Relaxed structures: Ni7Zn

In Ni7Zn, one Ni atom in 28 (next to 12 Ni) was replaced by Fe, Co or Pt. All runs used one cell of 32 atoms, in which the atoms and the lattice relaxed.

Ni7Zn (Fm-3m), spin-polarized, relaxed in r2SCAN (our DFT code):
{"group": "Fm-3m", "cell": {"a": 7.005}, "sites": [["Ni", "4a", 0, 0, 0], ["Ni", "24d", 0, 0.25, 0.25], ["Zn", "4b", 0, 0, 0.5]]}

Ni7Zn (Fm-3m), spin-polarized, relaxed in BEEF-vdW (VASP):
{"group": "Fm-3m", "cell": {"a": 7.126}, "sites": [["Ni", "4a", 0, 0, 0], ["Ni", "24d", 0, 0.25, 0.25], ["Zn", "4b", 0, 0, 0.5]]}

Fe substituting for Ni (next to 12 Ni) in Ni7Zn (Fm-3m), 1 in 28, spin-polarized, relaxed in r2SCAN (our DFT code):
{"group": "Pm-3m", "cell": {"a": 7.015}, "sites": [["Fe", "1a", 0, 0, 0], ["Ni", "3c", 0, 0.5, 0.5], ["Ni", "12i", 0, 0.2507, 0.2507], ["Ni", "12j", 0.2499, 0.2499, 0.5], ["Zn", "1b", 0.5, 0.5, 0.5], ["Zn", "3d", 0, 0, 0.5]]}

Fe substituting for Ni (next to 12 Ni) in Ni7Zn (Fm-3m), 1 in 28, spin-polarized, relaxed in PBEsol (our DFT code):
{"group": "Pm-3m", "cell": {"a": 6.98}, "sites": [["Fe", "1a", 0, 0, 0], ["Ni", "3c", 0, 0.5, 0.5], ["Ni", "12i", 0, 0.25, 0.25], ["Ni", "12j", 0.2498, 0.2498, 0.5], ["Zn", "1b", 0.5, 0.5, 0.5], ["Zn", "3d", 0, 0, 0.5]]}

Fe substituting for Ni (next to 12 Ni) in Ni7Zn (Fm-3m), 1 in 28, spin-polarized, relaxed in BEEF-vdW (VASP):
{"group": "Pm-3m", "cell": {"a": 7.13}, "sites": [["Fe", "1a", 0, 0, 0], ["Ni", "3c", 0, 0.5, 0.5], ["Ni", "12i", 0, 0.25, 0.25], ["Ni", "12j", 0.2498, 0.2498, 0.5], ["Zn", "1b", 0.5, 0.5, 0.5], ["Zn", "3d", 0, 0, 0.5]]}

Co substituting for Ni (next to 12 Ni) in Ni7Zn (Fm-3m), 1 in 28, spin-polarized, relaxed in r2SCAN (our DFT code):
{"group": "Pm-3m", "cell": {"a": 7.006}, "sites": [["Co", "1a", 0, 0, 0], ["Ni", "3c", 0, 0.5, 0.5], ["Ni", "12i", 0, 0.2495, 0.2495], ["Ni", "12j", 0.2498, 0.2498, 0.5], ["Zn", "1b", 0.5, 0.5, 0.5], ["Zn", "3d", 0, 0, 0.5]]}

Co substituting for Ni (next to 12 Ni) in Ni7Zn (Fm-3m), 1 in 28, spin-polarized, relaxed in PBEsol (our DFT code):
{"group": "Pm-3m", "cell": {"a": 6.975}, "sites": [["Co", "1a", 0, 0, 0], ["Ni", "3c", 0, 0.5, 0.5], ["Ni", "12i", 0, 0.2493, 0.2493], ["Ni", "12j", 0.2499, 0.2499, 0.5], ["Zn", "1b", 0.5, 0.5, 0.5], ["Zn", "3d", 0, 0, 0.5]]}

Co substituting for Ni (next to 12 Ni) in Ni7Zn (Fm-3m), 1 in 28, spin-polarized, relaxed in BEEF-vdW (VASP):
{"group": "Pm-3m", "cell": {"a": 7.125}, "sites": [["Co", "1a", 0, 0, 0], ["Ni", "3c", 0, 0.5, 0.5], ["Ni", "12i", 0, 0.2493, 0.2493], ["Ni", "12j", 0.2498, 0.2498, 0.5], ["Zn", "1b", 0.5, 0.5, 0.5], ["Zn", "3d", 0, 0, 0.5]]}

Pt substituting for Ni (next to 12 Ni) in Ni7Zn (Fm-3m), 1 in 28, spin-polarized, relaxed in r2SCAN (our DFT code):
{"group": "Pm-3m", "cell": {"a": 7.04}, "sites": [["Ni", "3c", 0, 0.5, 0.5], ["Ni", "12i", 0, 0.2544, 0.2544], ["Ni", "12j", 0.2511, 0.2511, 0.5], ["Pt", "1a", 0, 0, 0], ["Zn", "1b", 0.5, 0.5, 0.5], ["Zn", "3d", 0, 0, 0.5]]}

Pt substituting for Ni (next to 12 Ni) in Ni7Zn (Fm-3m), 1 in 28, spin-polarized, relaxed in PBEsol (our DFT code):
{"group": "Pm-3m", "cell": {"a": 7.011}, "sites": [["Ni", "3c", 0, 0.5, 0.5], ["Ni", "12i", 0, 0.2543, 0.2543], ["Ni", "12j", 0.2511, 0.2511, 0.5], ["Pt", "1a", 0, 0, 0], ["Zn", "1b", 0.5, 0.5, 0.5], ["Zn", "3d", 0, 0, 0.5]]}

Pt substituting for Ni (next to 12 Ni) in Ni7Zn (Fm-3m), 1 in 28, spin-polarized, relaxed in BEEF-vdW (VASP):
{"group": "Pm-3m", "cell": {"a": 7.161}, "sites": [["Ni", "3c", 0, 0.5, 0.5], ["Ni", "12i", 0, 0.2542, 0.2542], ["Ni", "12j", 0.251, 0.251, 0.5], ["Pt", "1a", 0, 0, 0], ["Zn", "1b", 0.5, 0.5, 0.5], ["Zn", "3d", 0, 0, 0.5]]}
